Relaxed structures: Sr2Pt4AlGe3

In Sr2Pt4AlGe3, one Ge atom in 12 (4-fold site) was replaced by Si or In. All runs used one cell of 40 atoms, in which the atoms and the lattice relaxed.

Sr2Pt4AlGe3 (P-4m2), relaxed in r2SCAN:
{"group": "P-4m2", "cell": {"a": 4.358, "c": 10.322}, "sites": [["Al", "1c", 0.5, 0.5, 0.5], ["Ge", "1d", 0, 0, 0.5], ["Ge", "2g", 0, 0.5, 0.8731], ["Pt", "1a", 0, 0, 0], ["Pt", "1b", 0.5, 0.5, 0], ["Pt", "2g", 0, 0.5, 0.6277], ["Sr", "2g", 0, 0.5, 0.2494]]}

Sr2Pt4AlGe3 (P-4m2), relaxed in PBEsol:
{"group": "P-4m2", "cell": {"a": 4.314, "c": 10.334}, "sites": [["Al", "1c", 0.5, 0.5, 0.5], ["Ge", "1d", 0, 0, 0.5], ["Ge", "2g", 0, 0.5, 0.8713], ["Pt", "1a", 0, 0, 0], ["Pt", "1b", 0.5, 0.5, 0], ["Pt", "2g", 0, 0.5, 0.6288], ["Sr", "2g", 0, 0.5, 0.2497]]}

Sr2Pt4AlGe3 (P-4m2), relaxed in r2SCAN+SOC:
{"group": "P-4m2", "cell": {"a": 4.333, "c": 10.39}, "sites": [["Al", "1c", 0.5, 0.5, 0.5], ["Ge", "1d", 0, 0, 0.5], ["Ge", "2g", 0, 0.5, 0.8714], ["Pt", "1a", 0, 0, 0], ["Pt", "1b", 0.5, 0.5, 0], ["Pt", "2g", 0, 0.5, 0.6279], ["Sr", "2g", 0, 0.5, 0.2497]]}

Sr2Pt4AlGe3 (P-4m2), relaxed in HSE06:
{"group": "P-4m2", "cell": {"a": 4.366, "c": 10.275}, "sites": [["Al", "1c", 0.5, 0.5, 0.5], ["Ge", "1d", 0, 0, 0.5], ["Ge", "2g", 0, 0.5, 0.8741], ["Pt", "1a", 0, 0, 0], ["Pt", "1b", 0.5, 0.5, 0], ["Pt", "2g", 0, 0.5, 0.6278], ["Sr", "2g", 0, 0.5, 0.25]]}

Sr2Pt4AlGe3 (P-4m2), relaxed in HSE12:
{"group": "P-4m2", "cell": {"a": 4.363, "c": 10.253}, "sites": [["Al", "1c", 0.5, 0.5, 0.5], ["Ge", "1d", 0, 0, 0.5], ["Ge", "2g", 0, 0.5, 0.8744], ["Pt", "1a", 0, 0, 0], ["Pt", "1b", 0.5, 0.5, 0], ["Pt", "2g", 0, 0.5, 0.6279], ["Sr", "2g", 0, 0.5, 0.2504]]}

Si substituting for Ge (4-fold site) in Sr2Pt4AlGe3 (P-4m2), 1 in 12, relaxed in r2SCAN:
{"group": "I-4m2", "cell": {"a": 8.7, "c": 20.64}, "sites": [["Al", "8g", 0.2494, 0.2494, 0], ["Ge", "2b", 0, 0, 0.5], ["Ge", "4f", 0, 0.5, 0.0008], ["Ge", "8i", 0, 0.2498, 0.6864], ["Ge", "8i", 0, 0.2499, 0.1861], ["Pt", "2c", 0, 0.5, 0.25], ["Pt", "2d", 0, 0.5, 0.75], ["Pt", "4e", 0, 0, 0.2502], ["Pt", "8h", 0.2496, 0.2504, 0.25], ["Pt", "8i", 0, 0.2425, 0.0626], ["Pt", "8i", 0, 0.2503, 0.5636], ["Si", "2a", 0, 0, 0], ["Sr", "8i", 0, 0.2505, 0.375], ["Sr", "8i", 0, 0.2505, 0.8747]]}

Si substituting for Ge (4-fold site) in Sr2Pt4AlGe3 (P-4m2), 1 in 12, relaxed in PBEsol:
{"group": "I-4m2", "cell": {"a": 8.614, "c": 20.655}, "sites": [["Al", "8g", 0.2496, 0.2496, 0], ["Ge", "2b", 0, 0, 0.5], ["Ge", "4f", 0, 0.5, 0.0009], ["Ge", "8i", 0, 0.2498, 0.6855], ["Ge", "8i", 0, 0.25, 0.1851], ["Pt", "2c", 0, 0.5, 0.25], ["Pt", "2d", 0, 0.5, 0.75], ["Pt", "4e", 0, 0, 0.2501], ["Pt", "8h", 0.2495, 0.2505, 0.25], ["Pt", "8i", 0, 0.2427, 0.0631], ["Pt", "8i", 0, 0.2502, 0.5642], ["Si", "2a", 0, 0, 0], ["Sr", "8i", 0, 0.2504, 0.3751], ["Sr", "8i", 0, 0.2505, 0.875]]}

Si substituting for Ge (4-fold site) in Sr2Pt4AlGe3 (P-4m2), 1 in 12, relaxed in HSE06:
{"group": "I-4m2", "cell": {"a": 8.719, "c": 20.531}, "sites": [["Al", "8g", 0.2496, 0.2496, 0], ["Ge", "2b", 0, 0, 0.5], ["Ge", "4f", 0, 0.5, 0.0007], ["Ge", "8i", 0, 0.2498, 0.687], ["Ge", "8i", 0, 0.2498, 0.1865], ["Pt", "2c", 0, 0.5, 0.25], ["Pt", "2d", 0, 0.5, 0.75], ["Pt", "4e", 0, 0, 0.2501], ["Pt", "8h", 0.2494, 0.2506, 0.25], ["Pt", "8i", 0, 0.2428, 0.0625], ["Pt", "8i", 0, 0.2502, 0.5637], ["Si", "2a", 0, 0, 0], ["Sr", "8i", 0, 0.2504, 0.8752], ["Sr", "8i", 0, 0.2505, 0.3753]]}

Si substituting for Ge (4-fold site) in Sr2Pt4AlGe3 (P-4m2), 1 in 12, relaxed in HSE12:
{"group": "I-4m2", "cell": {"a": 8.713, "c": 20.484}, "sites": [["Al", "8g", 0.2497, 0.2497, 0], ["Ge", "2b", 0, 0, 0.5], ["Ge", "4f", 0, 0.5, 0.0006], ["Ge", "8i", 0, 0.2498, 0.6872], ["Ge", "8i", 0, 0.2498, 0.1866], ["Pt", "2c", 0, 0.5, 0.25], ["Pt", "2d", 0, 0.5, 0.75], ["Pt", "4e", 0, 0, 0.25], ["Pt", "8h", 0.2493, 0.2507, 0.25], ["Pt", "8i", 0, 0.243, 0.0625], ["Pt", "8i", 0, 0.2501, 0.5638], ["Si", "2a", 0, 0, 0], ["Sr", "8i", 0, 0.2504, 0.8753], ["Sr", "8i", 0, 0.2505, 0.3755]]}

In substituting for Ge (4-fold site) in Sr2Pt4AlGe3 (P-4m2), 1 in 12, relaxed in r2SCAN:
{"group": "I-4m2", "cell": {"a": 8.739, "c": 20.762}, "sites": [["Al", "8g", 0.2488, 0.2488, 0.5], ["Ge", "2b", 0, 0, 0.5], ["Ge", "4f", 0, 0.5, 0.5039], ["Ge", "8i", 0, 0.249, 0.1871], ["Ge", "8i", 0, 0.2504, 0.6877], ["In", "2a", 0, 0, 0], ["Pt", "2c", 0, 0.5, 0.25], ["Pt", "2d", 0, 0.5, 0.75], ["Pt", "4e", 0, 0, 0.2491], ["Pt", "8h", 0.2481, 0.2519, 0.25], ["Pt", "8i", 0, 0.2485, 0.5647], ["Pt", "8i", 0, 0.2649, 0.066], ["Sr", "8i", 0, 0.2464, 0.3736], ["Sr", "8i", 0, 0.2525, 0.8727]]}

In substituting for Ge (4-fold site) in Sr2Pt4AlGe3 (P-4m2), 1 in 12, relaxed in PBEsol:
{"group": "I-4m2", "cell": {"a": 8.65, "c": 20.791}, "sites": [["Al", "8g", 0.249, 0.249, 0.5], ["Ge", "2b", 0, 0, 0.5], ["Ge", "4f", 0, 0.5, 0.5039], ["Ge", "8i", 0, 0.2492, 0.1865], ["Ge", "8i", 0, 0.2505, 0.6866], ["In", "2a", 0, 0, 0], ["Pt", "2c", 0, 0.5, 0.25], ["Pt", "2d", 0, 0.5, 0.75], ["Pt", "4e", 0, 0, 0.2493], ["Pt", "8h", 0.249, 0.251, 0.25], ["Pt", "8i", 0, 0.2484, 0.5652], ["Pt", "8i", 0, 0.2653, 0.0666], ["Sr", "8i", 0, 0.2464, 0.3737], ["Sr", "8i", 0, 0.2519, 0.873]]}

In substituting for Ge (4-fold site) in Sr2Pt4AlGe3 (P-4m2), 1 in 12, relaxed in r2SCAN+SOC:
{"group": "I-4m2", "cell": {"a": 8.697, "c": 20.875}, "sites": [["Al", "8g", 0.2489, 0.2489, 0.5], ["Ge", "2b", 0, 0, 0.5], ["Ge", "4f", 0, 0.5, 0.5038], ["Ge", "8i", 0, 0.2489, 0.1864], ["Ge", "8i", 0, 0.2506, 0.687], ["In", "2a", 0, 0, 0], ["Pt", "2c", 0, 0.5, 0.25], ["Pt", "2d", 0, 0.5, 0.75], ["Pt", "4e", 0, 0, 0.2492], ["Pt", "8h", 0.248, 0.252, 0.25], ["Pt", "8i", 0, 0.2484, 0.5648], ["Pt", "8i", 0, 0.265, 0.0661], ["Sr", "8i", 0, 0.2464, 0.3737], ["Sr", "8i", 0, 0.2522, 0.873]]}

In substituting for Ge (4-fold site) in Sr2Pt4AlGe3 (P-4m2), 1 in 12, relaxed in HSE06:
{"group": "I-4m2", "cell": {"a": 8.764, "c": 20.649}, "sites": [["Al", "8g", 0.2479, 0.2479, 0.5], ["Ge", "2b", 0, 0, 0.5], ["Ge", "4f", 0, 0.5, 0.505], ["Ge", "8i", 0, 0.2484, 0.1869], ["Ge", "8i", 0, 0.2508, 0.6891], ["In", "2a", 0, 0, 0], ["Pt", "2c", 0, 0.5, 0.25], ["Pt", "2d", 0, 0.5, 0.75], ["Pt", "4e", 0, 0, 0.2486], ["Pt", "8h", 0.2454, 0.2546, 0.25], ["Pt", "8i", 0, 0.248, 0.5653], ["Pt", "8i", 0, 0.2661, 0.0655], ["Sr", "8i", 0, 0.2454, 0.3738], ["Sr", "8i", 0, 0.2533, 0.873]]}

In substituting for Ge (4-fold site) in Sr2Pt4AlGe3 (P-4m2), 1 in 12, relaxed in HSE12:
{"group": "I-4m2", "cell": {"a": 8.765, "c": 20.581}, "sites": [["Al", "8g", 0.2473, 0.2473, 0.5], ["Ge", "2b", 0, 0, 0.5], ["Ge", "4f", 0, 0.5, 0.5056], ["Ge", "8i", 0, 0.2476, 0.1864], ["Ge", "8i", 0, 0.251, 0.6902], ["In", "2a", 0, 0, 0], ["Pt", "2c", 0, 0.5, 0.25], ["Pt", "2d", 0, 0.5, 0.75], ["Pt", "4e", 0, 0, 0.2481], ["Pt", "8h", 0.2429, 0.2571, 0.25], ["Pt", "8i", 0, 0.2476, 0.5657], ["Pt", "8i", 0, 0.2668, 0.0651], ["Sr", "8i", 0, 0.2449, 0.3737], ["Sr", "8i", 0, 0.2539, 0.873]]}
